Crystal record: PdAgZnAl (P-43m)

PdAgZnAl was built from PdAgZnIn (F-43m) by replacing In by Al, then rearranging the Pd and Ag atoms into a pattern of space group P-43m.

Method
r2SCAN: meta-GGA DFT (our DFT code), gave the structure
PBEsol: plane-wave DFT (our DFT code), relaxed for itself
MACE-MPA-0: machine-learned potential, relaxed for itself

Computing times, on virtual CPUs of a shared Intel Xeon server
Method | k-points | One run
r2SCAN (our DFT code) | 5×5×5 | 2.1 min on 1 CPU
r2SCAN (VASP) | 5×5×5 | not given
PBEsol (our DFT code) | 5×5×5 | 77 s on 1 CPU
r2SCAN (our DFT code, second run) | 5×5×5 | 50 s on 1 CPU
HSE06 (our DFT code) | 5×5×5 | 2.3 min on 8 CPUs
HSEsol (our DFT code) | 5×5×5 | 2.1 min on 8 CPUs
MACE-MPA-0 | n/a | 1.1 s on 1 CPU
One run is the wall time to compute the 16-atom cell from scratch, at fixed geometry with those k-points, plus any analysis of its bands, orbitals and charges, which differs between methods.

The density of states is a broadened average over interpolated bands, and can be 20% or more from the value at the Fermi level itself.

Structure
The crystal is cubic (P-43m). Its primitive cell in fractional coordinates:
a, b, c = 6.2, 6.2, 6.2 Å; α, β, γ = 90°, 90°, 90°
Zn 0.7552 0.7552 0.7448
Zn 0.7552 0.2448 0.2552
Zn 0.2448 0.7552 0.2552
Zn 0.2448 0.2448 0.7448
Pd 0 0 0
Pd 0 0.5 0.5
Pd 0.5 0 0.5
Pd 0 0 0.5
Ag 0.5 0.5 0
Ag 0.5 0.5 0.5
Ag 0.5 0 0
Ag 0 0.5 0
Al 0.237 0.237 0.263
Al 0.237 0.763 0.737
Al 0.763 0.237 0.737
Al 0.763 0.763 0.263

Stability
At 0 K, PBEsol finds no imaginary vibration at the zone centre. In r2SCAN another ordering, of space group P4/nmm, lies 6 meV/atom lower.

Properties
Property | Method and value
Formation energy (eV/atom) | r2SCAN gives −0.400, PBEsol gives −0.422, MACE-MPA-0 gives −0.396
Volume per atom (Å³) | r2SCAN gives 14.90, PBEsol gives 14.67, MACE-MPA-0 gives 15.32
Bulk modulus (GPa) | PBEsol gives 138, MACE-MPA-0 gives 109
Density of states within 0.4 eV of E_F (states/eV per atom) | r2SCAN gives 0.27, PBEsol gives 0.28
Shear modulus (GPa) | PBEsol gives 43, MACE-MPA-0 gives 28
Debye temperature from elasticity (K) | PBEsol gives 303, MACE-MPA-0 gives 247

It has no band gap in r2SCAN. It has none in HSE06 or HSEsol either.